Relaxed structures: BaCa3Zn2

In BaCa3Zn2, a fraction x of the Zn atoms was replaced by Ag. Every composition used one cell of 12 atoms with 4 of these sites, and the atoms and the lattice relaxed.

BaCa3Zn2 (P4mm), relaxed in r2SCAN:
{"group": "P4mm", "cell": {"a": 3.795, "c": 13.754}, "sites": [["Ba", "1b", 0.5, 0.5, 0.0033], ["Ca", "1a", 0, 0, 0.4928], ["Ca", "1a", 0, 0, 0.7488], ["Ca", "1b", 0.5, 0.5, 0.2776], ["Zn", "1a", 0, 0, 0.1617], ["Zn", "1b", 0.5, 0.5, 0.6208]]}

BaCa3Zn2 (P4mm), relaxed in HSE06:
{"group": "P4mm", "cell": {"a": 3.85, "c": 13.819}, "sites": [["Ba", "1b", 0.5, 0.5, 0.0022], ["Ca", "1a", 0, 0, 0.4905], ["Ca", "1a", 0, 0, 0.7522], ["Ca", "1b", 0.5, 0.5, 0.2788], ["Zn", "1a", 0, 0, 0.1599], ["Zn", "1b", 0.5, 0.5, 0.6214]]}

BaCa3Zn2 (P4mm), relaxed in HISS:
{"group": "P4mm", "cell": {"a": 3.861, "c": 13.876}, "sites": [["Ba", "1a", 0, 0, 0.0026], ["Ca", "1a", 0, 0, 0.2786], ["Ca", "1b", 0.5, 0.5, 0.4906], ["Ca", "1b", 0.5, 0.5, 0.7522], ["Zn", "1a", 0, 0, 0.6213], ["Zn", "1b", 0.5, 0.5, 0.1596]]}

Ba2Ca6Zn3Ag (I4mm), relaxed in PBEsol:
{"group": "I4mm", "cell": {"a": 5.305, "c": 26.827}, "sites": [["Ag", "2a", 0, 0, 0.3108], ["Ba", "2a", 0, 0, 0.5014], ["Ba", "2a", 0, 0, 0.9997], ["Ca", "2a", 0, 0, 0.1384], ["Ca", "2a", 0, 0, 0.6392], ["Ca", "4b", 0, 0.5, 0.2464], ["Ca", "4b", 0, 0.5, 0.3761], ["Zn", "2a", 0, 0, 0.8115], ["Zn", "4b", 0, 0.5, 0.0795]]}

Ba2Ca6Zn3Ag (I4mm), relaxed in HSE06:
{"group": "I4mm", "cell": {"a": 5.474, "c": 27.565}, "sites": [["Ag", "2a", 0, 0, 0.3101], ["Ba", "2a", 0, 0, 0.5025], ["Ba", "2a", 0, 0, 0.9993], ["Ca", "2a", 0, 0, 0.1388], ["Ca", "2a", 0, 0, 0.6405], ["Ca", "4b", 0, 0.5, 0.2458], ["Ca", "4b", 0, 0.5, 0.3755], ["Zn", "2a", 0, 0, 0.8109], ["Zn", "4b", 0, 0.5, 0.0801]]}

Ba2Ca6Zn3Ag (I4mm), relaxed in HISS:
{"group": "I4mm", "cell": {"a": 5.491, "c": 27.719}, "sites": [["Ag", "2a", 0, 0, 0.3102], ["Ba", "2a", 0, 0, 0.5028], ["Ba", "2a", 0, 0, 0.9997], ["Ca", "2a", 0, 0, 0.1386], ["Ca", "2a", 0, 0, 0.6403], ["Ca", "4b", 0, 0.5, 0.2459], ["Ca", "4b", 0, 0.5, 0.3756], ["Zn", "2a", 0, 0, 0.8107], ["Zn", "4b", 0, 0.5, 0.0798]]}

BaCa3ZnAg (Imm2), relaxed in PBEsol:
{"group": "Imm2", "cell": {"a": 5.318, "b": 5.32, "c": 26.818}, "sites": [["Ag", "2a", 0, 0, 0.3109], ["Ag", "2b", 0, 0.5, 0.5799], ["Ba", "2a", 0, 0, 0.5012], ["Ba", "2a", 0, 0, 0.9994], ["Ca", "2a", 0, 0, 0.1387], ["Ca", "2a", 0, 0, 0.6394], ["Ca", "2b", 0, 0.5, 0.2463], ["Ca", "2b", 0, 0.5, 0.3757], ["Ca", "2b", 0, 0.5, 0.7469], ["Ca", "2b", 0, 0.5, 0.8762], ["Zn", "2a", 0, 0, 0.8114], ["Zn", "2b", 0, 0.5, 0.079]]}

BaCa3ZnAg (Imm2), relaxed in HSE06:
{"group": "Imm2", "cell": {"a": 5.484, "b": 5.485, "c": 27.622}, "sites": [["Ag", "2a", 0, 0, 0.31], ["Ag", "2b", 0, 0.5, 0.581], ["Ba", "2a", 0, 0, 0.5021], ["Ba", "2a", 0, 0, 0.9987], ["Ca", "2a", 0, 0, 0.1393], ["Ca", "2a", 0, 0, 0.6409], ["Ca", "2b", 0, 0.5, 0.2455], ["Ca", "2b", 0, 0.5, 0.3752], ["Ca", "2b", 0, 0.5, 0.7464], ["Ca", "2b", 0, 0.5, 0.8759], ["Zn", "2a", 0, 0, 0.8106], ["Zn", "2b", 0, 0.5, 0.0793]]}

BaCa3ZnAg (Imm2), relaxed in HISS:
{"group": "Imm2", "cell": {"a": 5.503, "b": 5.504, "c": 27.84}, "sites": [["Ag", "2a", 0, 0, 0.3102], ["Ag", "2b", 0, 0.5, 0.5808], ["Ba", "2a", 0, 0, 0.5023], ["Ba", "2a", 0, 0, 0.9988], ["Ca", "2a", 0, 0, 0.1391], ["Ca", "2a", 0, 0, 0.6409], ["Ca", "2b", 0, 0.5, 0.2457], ["Ca", "2b", 0, 0.5, 0.3752], ["Ca", "2b", 0, 0.5, 0.7467], ["Ca", "2b", 0, 0.5, 0.8759], ["Zn", "2a", 0, 0, 0.8106], ["Zn", "2b", 0, 0.5, 0.0787]]}

Ba2Ca6ZnAg3 (I4mm), relaxed in PBEsol:
{"group": "I4mm", "cell": {"a": 5.333, "c": 26.755}, "sites": [["Ag", "2a", 0, 0, 0.5803], ["Ag", "4b", 0, 0.5, 0.3105], ["Ba", "4b", 0, 0.5, 0.0007], ["Ca", "2a", 0, 0, 0.2458], ["Ca", "2a", 0, 0, 0.3758], ["Ca", "2a", 0, 0, 0.7463], ["Ca", "2a", 0, 0, 0.8761], ["Ca", "4b", 0, 0.5, 0.1393], ["Zn", "2a", 0, 0, 0.0797]]}

Ba2Ca6ZnAg3 (I4mm), relaxed in HSE06:
{"group": "I4mm", "cell": {"a": 5.512, "c": 27.474}, "sites": [["Ag", "2a", 0, 0, 0.5815], ["Ag", "4b", 0, 0.5, 0.3098], ["Ba", "4b", 0, 0.5, 0.0009], ["Ca", "2a", 0, 0, 0.2448], ["Ca", "2a", 0, 0, 0.3755], ["Ca", "2a", 0, 0, 0.7455], ["Ca", "2a", 0, 0, 0.876], ["Ca", "4b", 0, 0.5, 0.14], ["Zn", "2a", 0, 0, 0.0801]]}

Ba2Ca6ZnAg3 (I4mm), relaxed in HISS:
{"group": "I4mm", "cell": {"a": 5.534, "c": 27.682}, "sites": [["Ag", "2a", 0, 0, 0.5814], ["Ag", "4b", 0, 0.5, 0.31], ["Ba", "4b", 0, 0.5, 0.001], ["Ca", "2a", 0, 0, 0.2449], ["Ca", "2a", 0, 0, 0.3756], ["Ca", "2a", 0, 0, 0.7457], ["Ca", "2a", 0, 0, 0.8762], ["Ca", "4b", 0, 0.5, 0.1397], ["Zn", "2a", 0, 0, 0.0796]]}

BaCa3Ag2 (P4mm), relaxed in r2SCAN:
{"group": "P4mm", "cell": {"a": 3.831, "c": 13.726}, "sites": [["Ag", "1a", 0, 0, 0.1623], ["Ag", "1b", 0.5, 0.5, 0.6199], ["Ba", "1b", 0.5, 0.5, 0.0017], ["Ca", "1a", 0, 0, 0.4929], ["Ca", "1a", 0, 0, 0.7493], ["Ca", "1b", 0.5, 0.5, 0.2789]]}

BaCa3Ag2 (P4mm), relaxed in PBEsol:
{"group": "P4mm", "cell": {"a": 3.772, "c": 13.415}, "sites": [["Ag", "1a", 0, 0, 0.621], ["Ag", "1b", 0.5, 0.5, 0.1602], ["Ba", "1a", 0, 0, 0.0005], ["Ca", "1a", 0, 0, 0.279], ["Ca", "1b", 0.5, 0.5, 0.4926], ["Ca", "1b", 0.5, 0.5, 0.7517]]}

BaCa3Ag2 (P4mm), relaxed in HSE06:
{"group": "P4mm", "cell": {"a": 3.91, "c": 13.712}, "sites": [["Ag", "1a", 0, 0, 0.6192], ["Ag", "1b", 0.5, 0.5, 0.1625], ["Ba", "1a", 0, 0, 0.0005], ["Ca", "1a", 0, 0, 0.2806], ["Ca", "1b", 0.5, 0.5, 0.4911], ["Ca", "1b", 0.5, 0.5, 0.751]]}

BaCa3Ag2 (P4mm), relaxed in HISS:
{"group": "P4mm", "cell": {"a": 3.928, "c": 13.816}, "sites": [["Ag", "1a", 0, 0, 0.1616], ["Ag", "1b", 0.5, 0.5, 0.6201], ["Ba", "1b", 0.5, 0.5, 0.0001], ["Ca", "1a", 0, 0, 0.4918], ["Ca", "1a", 0, 0, 0.7512], ["Ca", "1b", 0.5, 0.5, 0.2801]]}
